PdCo6AgIn4 (Pmm2)

PdCo6AgIn4 was modelled from PdNi6AuIn4 (Pmm2; itself made from NiIn by substitution) by replacing Au by Ag, then replacing Ni by Co.

Method
Structure relaxed by PBE in a DFT program. Relaxed separately: the machine-learned potential SevenNet-0.

Computing times, on virtual CPUs of a shared Intel Xeon (Granite Rapids) server
Method | k-points | One run
PBE | 8×7×4 | 1.7 min on 16 CPUs
SevenNet-0 | n/a | under 1 s on 1 CPU
One run is the wall time to compute the 12-atom cell from scratch, at fixed geometry with those k-points, plus any analysis of its bands, orbitals and charges, which differs between methods.

A machine-learned potential finds that this structure, once disturbed, distorts and gains at least 22 meV per atom. The density of states is a broadened average over interpolated bands, and can be 20% or more from the value at the Fermi level itself. The spins were started parallel, and another order may lie lower.

Properties
Formation energy (eV/atom): PBE gives 0.206, SevenNet-0 gives 0.172
Spin moment per atom (μB): PBE gives 0.65
Volume per atom (Å³): PBE gives 17.17, SevenNet-0 gives 16.98
Density of states within 0.4 eV of E_F (states/eV per atom): PBE gives 1.08

It has no band gap in PBE, and the states at the Fermi level are mainly Co d. r2SCAN in a DFT program has no result, as it didn't converge within the allowed steps.

Stability
At 0 K, SevenNet-0 finds it unstable, with imaginary vibration at the zone centre (down to 65i cm⁻¹). In PBE it is unstable against its elements.

Structure
{"space_group": "Pmm2 (No. 25)", "abc_angstrom": [4.539, 5.12, 8.867], "angles": [90, 90, 90], "sites": [["Co", "1b", 0, 0.5, 0.99], ["Co", "2g", 0, 0.2455, 0.7496], ["Co", "1a", 0, 0, 0.4997], ["Co", "2g", 0, 0.2594, 0.2589], ["Pd", "1b", 0, 0.5, 0.5071], ["In", "1d", 0.5, 0.5, 0.8038], ["In", "1a", 0, 0, 0.0066], ["In", "1d", 0.5, 0.5, 0.1617], ["In", "1c", 0.5, 0, 0.3479], ["Ag", "1c", 0.5, 0, 0.6662]]}